Computed properties of YBi2ScO6 (P1)

YBi2ScO6 was derived from Y3ScO6 (R-3) by replacing 66.7% of the Y by Bi in an ordered pattern.

Structure relaxed by r2SCAN in the program VASP. Also run on that structure: the hybrid HSE06 (VASP). Relaxed separately: PBEsol (VASP).

Computing times, on virtual CPUs of a shared Intel Xeon server
Method | k-points | One run
r2SCAN (VASP) | 3×3×3 | 6.7 min on 4 CPUs
PBEsol (VASP) | 3×3×3 | 6.3 min on 2 CPUs
LAK (VASP) | 3×3×3 | 5.3 min on 8 CPUs
OFR2 (VASP) | 3×3×3 | 9.2 min on 2 CPUs
HSE06 (VASP) | 2×2×2 | 13 min on 16 CPUs
One run is the wall time to compute the 20-atom cell from scratch, at fixed geometry with those k-points, plus any analysis of its bands, orbitals and charges, which differs between methods.

Spin-orbit coupling is left out of the properties listed below, though the crystal holds Bi. Optical values are for the mean permittivity over polarisations, from direct transitions, broadened by 0.1 eV or more, and lack excitons, local fields and phonons. They have a k-mesh of their own (4×4×4), which can leave them a few per cent off. For HSE06 they come from the transitions of r2SCAN, all moved by the difference between the direct gaps, which can jump by a few tenths of an eV where that gap changes its k-point or its bands. The onset of absorption is not the band gap. In tests on known crystals, it was typically 23% too low in PBEsol and 8% too low in r2SCAN, but 9% too high with the hybrid HSE06.

The crystal is triclinic (P1). Its primitive cell in extended XYZ format, in Å:
20
Lattice="4.8949 2.8431 3.6362 -4.8828 2.8165 3.6403 -0.017 -5.7075 3.674" pbc="T T T"
O 4.171 -1.279 6.043
O -4.258 1.252 4.952
O -1.06 4.277 5.971
O 1.014 -4.494 4.985
O -3.312 -3.147 5.945
O 3.261 2.976 4.957
O -0.813 1.707 4.378
O 0.579 -1.693 6.622
O -1.127 -1.396 4.341
O 1.23 1.326 6.612
O 1.904 -0.191 4.403
O -1.709 0.414 6.609
Sc 4.875 2.801 3.645
Sc 0.014 -0.01 5.467
Bi -0.886 -3.509 5.89
Bi 0.889 3.42 5.027
Bi -3.351 -0.975 5.038
Bi 2.517 -2.453 5.042
Y 3.399 0.898 5.867
Y -2.489 2.466 5.872

Method | Band gap (eV) | Formation energy (eV/atom) | Volume per atom (Å³) | Onset of strong absorption (10 per μm), in eV
r2SCAN | 3.08 | −2.567 | 15.23 | 3.47
HSE06 | 3.74 | n/a | n/a | 4.11
PBEsol | 2.65 | −2.452 | 14.98 | 3.04

In r2SCAN the gap is indirect; the valence edge is mainly O p and Bi s; the conduction edge is mainly Bi p and O p.

At 0 K, the machine-learned potential SevenNet-0 finds no imaginary vibration at the zone centre. Its r2SCAN energy of mixing from Y3ScO6 and Bi3ScO6 in the R-3 structure is +14 meV/atom.